Relaxed structures: Al4NP3

The amount of O in Al4NP3 was varied, by putting it in place of one N atom in cells of 48 and 32 atoms. In each cell the atoms and the lattice relaxed.

Al4NP3 (Cm), relaxed in PBEsol:
{"group": "Cm", "cell": {"a": 12.19, "b": 3.668, "c": 6.353, "beta": 100.83}, "sites": [["Al", "2a", 0.029, 0.5, 0.5085], ["Al", "2a", 0.2358, 0, 0.7058], ["Al", "2a", 0.2437, 0.5, 0.2926], ["Al", "2a", 0.4923, 0.5, 0.9995], ["N", "2a", 0.1888, 0.5, 0.5613], ["P", "2a", 0.1881, 0, 0.062], ["P", "2a", 0.4309, 0, 0.7909], ["P", "2a", 0.4414, 0.5, 0.3293]]}

O substituting for N in Al4NP3 (Cm), 16.7% O, relaxed in r2SCAN (doubtful: the result may have an error that comes from the set-up or the analysis):
48
Lattice="-4.9449 5.6348 -6.2428 4.9211 5.5557 6.1906 7.2268 -5.5812 -6.2621" pbc="T T T"
Al 2.035 1.926 -9.33
N 3.951 -1.828 -9.039
N 3.913 1.895 -9.004
Al 4.345 0.038 -8.132
Al 4.321 3.769 -8.113
P 0.514 1.927 -7.552
Al 7.089 -1.85 -6.331
Al 7.133 1.9 -6.306
Al 1.076 3.761 -6.255
Al 7.108 5.605 -6.308
P 3.324 0.035 -5.925
P -2.719 5.596 -5.863
P 3.368 3.776 -5.813
Al 3.767 -1.817 -4.513
Al 3.777 1.843 -4.458
Al 3.774 5.738 -4.522
Al -2.253 3.756 -4.425
P 6.126 -1.865 -4.244
P 6.137 1.845 -4.235
P 0.152 3.779 -4.152
P 6.117 5.61 -4.227
Al 6.99 3.72 -3.174
Al 6.982 -0.019 -3.124
Al 0.903 1.837 -3.083
Al 0.899 5.749 -3.136
O 2.701 6.203 -3.042
N 2.774 -1.827 -2.811
N 8.867 -0.004 -2.834
N 2.794 1.611 -2.751
Al 9.279 1.858 -1.969
Al 3.206 -0.151 -1.864
Al 3.173 7.665 -1.945
Al 3.348 2.891 -1.469
P 5.48 3.713 -1.369
P 5.49 -0.03 -1.313
P -0.598 1.843 -1.301
P -0.581 5.623 -1.325
P -0.62 9.335 -1.328
Al 6.012 1.852 -0.07
Al 5.922 5.605 -0.102
P 8.319 1.885 0.249
P 2.224 7.465 0.312
P 2.154 3.665 0.396
Al 2.613 5.588 1.747
Al 2.581 1.826 1.824
P 4.937 1.892 1.958
P 4.957 5.579 1.97
Al 5.788 3.725 3.086

O substituting for N in Al4NP3 (Cm), 16.7% O, relaxed in PBEsol (doubtful: the result may have an error that comes from the set-up or the analysis):
48
Lattice="-4.9297 5.6198 -6.2209 4.9085 5.5521 6.1769 7.223 -5.5749 -6.2623" pbc="T T T"
Al 2.046 1.922 -9.309
N 3.965 -1.825 -9.02
N 3.922 1.892 -8.973
Al 4.341 0.037 -8.129
Al 4.319 3.765 -8.104
P 0.522 1.927 -7.539
Al 7.071 -1.848 -6.335
Al 7.13 1.897 -6.298
Al 7.107 5.595 -6.303
Al 1.085 3.76 -6.239
P 3.328 0.035 -5.922
P -2.697 5.592 -5.854
P 3.382 3.766 -5.802
Al 3.759 -1.817 -4.513
Al 3.776 5.725 -4.512
Al 3.773 1.836 -4.443
Al -2.236 3.754 -4.407
P 6.113 -1.863 -4.244
P 6.132 1.839 -4.228
P 6.118 5.603 -4.221
P 0.16 3.773 -4.135
Al 6.995 3.713 -3.178
Al 6.979 -0.024 -3.124
Al 0.916 1.831 -3.078
Al 0.907 5.745 -3.132
O 2.708 6.185 -3.031
N 2.771 -1.834 -2.814
N 8.862 -0.009 -2.826
N 2.797 1.585 -2.746
Al 9.266 1.858 -1.992
Al 3.199 -0.171 -1.877
Al 3.171 7.651 -1.94
Al 3.38 2.764 -1.38
P 5.46 3.73 -1.398
P 5.479 -0.018 -1.323
P -0.598 1.839 -1.309
P -0.581 5.621 -1.329
P -0.618 9.32 -1.325
Al 6.012 1.873 -0.089
Al 5.91 5.6 -0.103
P 8.322 1.884 0.229
P 2.23 7.46 0.316
P 2.14 3.67 0.401
Al 2.563 1.834 1.826
Al 2.603 5.583 1.751
P 4.918 1.895 1.935
P 4.942 5.574 1.968
Al 5.775 3.717 3.072

O substituting for N in Al4NP3 (Cm), 25% O, relaxed in r2SCAN (doubtful: the result may have an error that comes from the set-up or the analysis):
32
Lattice="4.9223 -1.8103 6.2127 6.0876 5.6548 0.0105 -1.0977 7.5422 6.3067" pbc="T T T"
Al 2.713 1.908 1.828
P 4.985 5.691 2.08
Al 5.832 3.856 3.197
Al 5.849 7.555 3.195
N 1.66 1.958 3.483
N 7.722 4.082 3.51
N 1.624 5.585 3.545
Al 2.028 3.773 4.444
Al 8.159 5.873 4.38
Al 2.063 7.313 4.423
Al 8.301 2.863 4.84
P 4.362 0.057 4.96
P 4.316 3.81 4.977
P 4.329 7.56 4.985
Al 4.815 1.943 6.234
Al 4.837 5.684 6.238
Al 10.961 3.855 6.256
Al 4.822 9.413 6.297
P 7.157 5.659 6.576
P 7.121 1.994 6.683
P 1.161 7.586 6.682
P 7.125 9.423 6.73
Al 7.546 7.452 8.04
Al 7.543 3.835 8.083
Al 1.471 5.705 8.09
P 3.803 1.935 8.306
P 3.813 5.653 8.299
P 3.986 9.438 8.432
Al 4.658 3.8 9.41
Al 4.715 7.446 9.438
O 6.503 6.97 9.533
P 9.321 9.527 11.278

O substituting for N in Al4NP3 (Cm), 25% O, relaxed in PBEsol (doubtful: the result may have an error that comes from the set-up or the analysis):
32
Lattice="4.9093 -1.8168 6.2011 6.0789 5.6474 -0.0034 -1.0992 7.5202 6.2842" pbc="T T T"
Al 6.049 5.637 0.029
Al 2.718 1.907 1.823
P 4.966 5.676 2.055
Al 5.829 3.854 3.183
Al 5.839 7.54 3.159
N 1.658 1.967 3.469
N 7.711 4.1 3.489
N 1.617 5.56 3.539
Al 8.139 5.884 4.332
Al 2.009 3.758 4.422
Al 2.06 7.284 4.399
P 4.342 0.03 4.943
Al 8.317 3.002 4.916
P 4.299 3.79 4.947
P 4.325 7.533 4.95
Al 4.792 1.925 6.212
Al 4.828 5.659 6.21
Al 4.801 9.385 6.267
P 7.155 5.613 6.53
P 7.099 1.968 6.659
P 1.18 7.561 6.659
P 7.11 9.389 6.695
Al 7.52 7.414 8.003
Al 7.513 3.802 8.066
Al 1.455 5.675 8.071
P 3.779 1.918 8.283
P 3.797 5.626 8.269
P 3.983 9.408 8.412
Al 4.64 3.778 9.386
Al 4.706 7.413 9.409
O 6.494 6.938 9.503
P 9.279 9.481 11.222
